CrAu4Ag (Cmc21)

The starting structure is that of MnCu4In (Cmc21), with Mn replaced by Cr, Cu replaced by Au, and In replaced by Ag.

Method
VASP relaxed the atoms and the lattice in PBE, with PBE PAW potentials (Cr_pv, Ag, Au), a 520 eV cutoff, Gaussian smearing of 0.1 eV and 6×6×3 k-points along the computed cell's own vectors. The spins are collinear and spin–orbit coupling is left out, so no moment has an orbital part. An atom's moment is the part within a sphere round it, so the atoms' moments needn't add up to the cell's. In a test, such moments on V to Ni lay typically 0.2 to 0.4 μB from measured ordered moments. In a test, a search of spin orders like the one below ended with antiparallel spins for three in four known antiferromagnets, and with parallel ones for seven in eight ferromagnets.

Computing times, on virtual CPUs of a shared server
Method | k-points | Work | Runs | Total CPU time
PBE (VASP) | 6×6×3 | 1 cell of 12 atoms, relaxed | 6 | 4.5 h
A total includes any relaxation, mostly from another method's geometry, and further runs for band edges, spin states, other properties or references, whose cells and meshes can differ.

A machine-learned potential finds that the relaxed structure, once disturbed, distorts and gains about 94 meV per atom or more. The atoms moved far, or the cell changed much in shape, as it relaxed. So its bonds may not be those of the starting structure. The PBE formation energy is against the pure elements, each relaxed by the same method, and has no fitted corrections. In a test on known compounds, such values lay typically 0.05 eV per atom from measured enthalpies, and over 0.18 in one case of ten.

Structure
The crystal is orthorhombic (Cmc21). Its 12-atom cell in fractional coordinates:
a, b, c = 5.474, 5.474, 8.142 Å; α, β, γ = 90°, 90°, 118.47°
Cr 0.3756 0.6244 0.6199
Cr 0.6244 0.3756 0.1199
Ag 0.3728 0.6272 0.9541
Ag 0.6272 0.3728 0.4541
Au 0.8763 0.1237 0.6287
Au 0.8708 0.624 0.7932
Au 0.376 0.1292 0.7932
Au 0.1237 0.8763 0.1287
Au 0.1292 0.376 0.2932
Au 0.624 0.8708 0.2932
Au 0.129 0.871 0.4647
Au 0.871 0.129 0.9647

Spin moments in μB, in the same order of atoms:
PBE: 3.71 3.71 0.04 0.04 0.04 0.02 0.02 0.04 0.02 0.02 0.03 0.03

Results
Property | Method and value
Net spin moment of the 12-atom cell | PBE gives 8.36 μB
Formation energy | PBE gives 0.132 eV/atom
Volume | PBE gives 17.87 Å³ per atom

In PBE the state given has parallel spins, and no gap or one of under 0.1 eV. Its spins started with sizes of 3 μB on Cr. The crystal was first relaxed from a start with parallel spins, and two other patterns of signs were then tried at that geometry. The first state is the one given. The nearest other had antiparallel spins that cancel, and lay 7 meV per atom of Cr above it. So small a difference leaves the true order open. The relaxation kept the symmetry of the atoms and their starting spins. Any distortions of under 0.02 Å were then averaged out.

As the formation energy is positive, the crystal is unstable against its elements in this method.